Computed properties of Pd8Se7S (P1)

This crystal was derived from PdSe (P42/m) by replacing 12.5% of the Se by S in an ordered pattern.

How was it computed?
We optimised the atoms and lattice with plane-wave r2SCAN in VASP. For comparison we relaxed it with PBEsol (VASP) and the machine-learned potential PET-MAD-S 1.6.

Computing times, on virtual CPUs of a shared Intel Xeon server
Method | k-points | One run
r2SCAN (VASP) | 5×5×5 | 3.5 min on 8 CPUs
PBEsol (VASP) | 5×5×5 | 3.5 min on 4 CPUs
PET-MAD-S 1.6 | n/a | under 1 s on 1 CPU
One run is the wall time to compute the 16-atom cell from scratch, at fixed geometry with those k-points, plus any analysis of its bands, orbitals and charges, which differs between methods.

The formation energy's elemental references include the S8 molecule. The density of states is a broadened average over interpolated bands, and can be 20% or more from the value at the Fermi level itself.

Where are the atoms?
The crystal is triclinic (P1). Its primitive cell in POSCAR format:
Pd8Se7S
1.0
6.7714 0.0188 -0.0012
0.0188 6.7284 0.0011
-0.0012 0.0012 6.9197
S Se Pd
1 7 8
Direct
0.1929 0.3089 0.2249
0.8104 0.6887 0.7763
0.6886 0.1934 0.7336
0.308 0.8082 0.2678
0.8114 0.6985 0.2318
0.1916 0.3039 0.7673
0.3074 0.799 0.7248
0.6904 0.1987 0.2722
0.0057 0.4961 0.0054
0.4995 0.9994 0.5001
0.0046 0.0115 0.2457
0.9994 0.9971 0.753
0.4605 0.2625 0.0044
0.5334 0.7384 0.9997
0.7408 0.4712 0.5032
0.2555 0.5245 0.4897

What does the calculation predict?
Property | r2SCAN | PBEsol | PET-MAD-S 1.6
Formation energy (eV/atom) | −0.403 | −0.337 | −0.398
Volume per atom (Å³) | 19.70 | 19.15 | 19.57
Bulk modulus (GPa) | n/a | n/a | 107
Density of states within 0.4 eV of E_F (states/eV per atom) | 0.36 | 0.38 | n/a

It has no band gap in r2SCAN, and the states at the Fermi level are mainly Pd d and Se p.

What is known of its stability?
At 0 K, PET-MAD-S 1.6 finds no imaginary vibration at the zone centre. Its r2SCAN energy of mixing from PdSe and PdS in the P42/m structure is +4 meV/atom.